Relaxed structures: PtBi2

In PtBi2, every Pt atom was replaced by Ni or Pd. Each began in the structure of PtBi2, and the atoms and the lattice relaxed within its symmetry.

PtBi2 (P31m), relaxed in PBE (CP2K):
{"group": "P31m", "cell": {"a": 6.698, "c": 6.378}, "sites": [["Bi", "1a", 0, 0, 0.3414], ["Bi", "2b", "1/3", "2/3", 0.2129], ["Bi", "3c", 0, 0.61, 0.7304], ["Pt", "3c", 0, 0.2602, 0.9999]]}

NiBi2 (P31m), relaxed in PBE (CP2K):
{"group": "P31m", "cell": {"a": 6.41, "c": 6.407}, "sites": [["Bi", "1a", 0, 0, 0.3292], ["Bi", "2b", "1/3", "2/3", 0.2017], ["Bi", "3c", 0, 0.6143, 0.743], ["Ni", "3c", 0, 0.2491, 0.9989]]}

PdBi2 (P31m), relaxed in PBEsol (VASP):
{"group": "P31m", "cell": {"a": 6.536, "c": 6.094}, "sites": [["Bi", "1a", 0, 0, 0.3509], ["Bi", "2b", "1/3", "2/3", 0.223], ["Bi", "3c", 0, 0.6072, 0.722], ["Pd", "3c", 0, 0.258, 0.9985]]}

PdBi2 (P31m), relaxed in PBE (CP2K):
{"group": "P31m", "cell": {"a": 6.668, "c": 6.315}, "sites": [["Bi", "1a", 0, 0, 0.3439], ["Bi", "2b", "1/3", "2/3", 0.2228], ["Bi", "3c", 0, 0.6103, 0.7241], ["Pd", "3c", 0, 0.2604, 0.9988]]}

NiBi2 (P31m), held on the lattice of PtBi2, relaxed in PBEsol (VASP):
{"group": "P31m", "cell": {"a": 6.568, "c": 6.156}, "sites": [["Bi", "1a", 0, 0, 0.3154], ["Bi", "2b", "1/3", "2/3", 0.1943], ["Bi", "3c", 0, 0.6171, 0.7542], ["Ni", "3c", 0, 0.2608, 0.9972]]}

NiBi2 (P31m), held on the lattice of PtBi2, relaxed in PBE (CP2K):
{"group": "P31m", "cell": {"a": 6.698, "c": 6.379}, "sites": [["Bi", "1a", 0, 0, 0.3121], ["Bi", "2b", "1/3", "2/3", 0.19], ["Bi", "3c", 0, 0.6169, 0.7577], ["Ni", "3c", 0, 0.2597, 0.9977]]}
